Relaxed structures: Mg5Pd4Ni

In Mg5Pd4Ni, every Ni atom was replaced by Fe, Co or Pt. Each began in the structure of Mg5Pd4Ni, and the atoms and the lattice relaxed within its symmetry.

Mg5Pd4Ni (P4/mmm), relaxed in PBEsol (VASP):
{"group": "P4/mmm", "cell": {"a": 3.015, "c": 16.654}, "sites": [["Mg", "1a", 0, 0, 0], ["Mg", "2g", 0, 0, 0.2043], ["Mg", "2g", 0, 0, 0.4073], ["Ni", "1d", 0.5, 0.5, 0.5], ["Pd", "2h", 0.5, 0.5, 0.1023], ["Pd", "2h", 0.5, 0.5, 0.3062]]}

Mg5Pd4Fe (P4/mmm), spin-polarized, unstable to distortion according to a learned potential, relaxed in PBEsol (VASP):
{"group": "P4/mmm", "cell": {"a": 2.984, "c": 17.275}, "sites": [["Fe", "1d", 0.5, 0.5, 0.5], ["Mg", "1a", 0, 0, 0], ["Mg", "2g", 0, 0, 0.1995], ["Mg", "2g", 0, 0, 0.3981], ["Pd", "2h", 0.5, 0.5, 0.1], ["Pd", "2h", 0.5, 0.5, 0.2989]]}

Mg5Pd4Co (P4/mmm), relaxed in PBEsol (VASP):
{"group": "P4/mmm", "cell": {"a": 3.142, "c": 15.253}, "sites": [["Co", "1d", 0.5, 0.5, 0.5], ["Mg", "1a", 0, 0, 0], ["Mg", "2g", 0, 0, 0.2038], ["Mg", "2g", 0, 0, 0.4077], ["Pd", "2h", 0.5, 0.5, 0.1017], ["Pd", "2h", 0.5, 0.5, 0.3053]]}

Mg5Pd4Pt (P4/mmm), relaxed in PBEsol (VASP):
{"group": "P4/mmm", "cell": {"a": 3.023, "c": 16.92}, "sites": [["Mg", "1a", 0, 0, 0], ["Mg", "2g", 0, 0, 0.2004], ["Mg", "2g", 0, 0, 0.4008], ["Pd", "2h", 0.5, 0.5, 0.1], ["Pd", "2h", 0.5, 0.5, 0.2997], ["Pt", "1d", 0.5, 0.5, 0.5]]}
